Relaxed structures: WMoSe3Te

In WMoSe3Te, a fraction x of the Te atoms was replaced by S. Every composition used one cell of 12 atoms with 2 of these sites, and the atoms and the lattice relaxed.

WMoSe3S (P3m1), relaxed in PBE+D3(BJ):
{"group": "P3m1", "cell": {"a": 3.246, "c": 12.585}, "sites": [["Mo", "1b", "1/3", "2/3", 0.2427], ["S", "1c", "2/3", "1/3", 0.122], ["Se", "1b", "1/3", "2/3", 0.6178], ["Se", "1b", "1/3", "2/3", 0.8875], ["Se", "1c", "2/3", "1/3", 0.3776], ["W", "1c", "2/3", "1/3", 0.7525]]}
